Relaxed structures: TlCu3Se2

In TlCu3Se2, every Tl atom was replaced by Ag or In. Each began in the structure of TlCu3Se2, and the atoms and the lattice relaxed within its symmetry.

TlCu3Se2 (C2/m), relaxed in r2SCAN:
{"group": "C2/m", "cell": {"a": 14.898, "b": 3.907, "c": 8.648, "beta": 110.32}, "sites": [["Cu", "4i", 0.057, 0, 0.4111], ["Cu", "4i", 0.0804, 0.5, 0.6247], ["Cu", "4i", 0.1873, 0.5, 0.4531], ["Se", "4i", 0.027, 0.5, 0.226], ["Se", "4i", 0.1925, 0, 0.6739], ["Tl", "4i", 0.1386, 0, 0.0476]]}

AgCu3Se2 (C2/m), unstable to distortion according to a learned potential, relaxed in PBEsol:
{"group": "C2/m", "cell": {"a": 14.948, "b": 3.837, "c": 8.472, "beta": 124.26}, "sites": [["Ag", "4i", 0.1104, 0, 0.062], ["Cu", "4i", 0.0419, 0, 0.6864], ["Cu", "4i", 0.0985, 0.5, 0.5579], ["Cu", "4i", 0.1787, 0.5, 0.916], ["Se", "4i", 0.0301, 0.5, 0.2309], ["Se", "4i", 0.2201, 0, 0.7349]]}

InCu3Se2 (C2/m), relaxed in PBEsol:
{"group": "C2/m", "cell": {"a": 14.566, "b": 3.798, "c": 8.531, "beta": 110.47}, "sites": [["Cu", "4i", 0.0564, 0, 0.4106], ["Cu", "4i", 0.0792, 0.5, 0.6309], ["Cu", "4i", 0.1871, 0.5, 0.4568], ["In", "4i", 0.1386, 0, 0.0381], ["Se", "4i", 0.0291, 0.5, 0.2154], ["Se", "4i", 0.1947, 0, 0.6807]]}
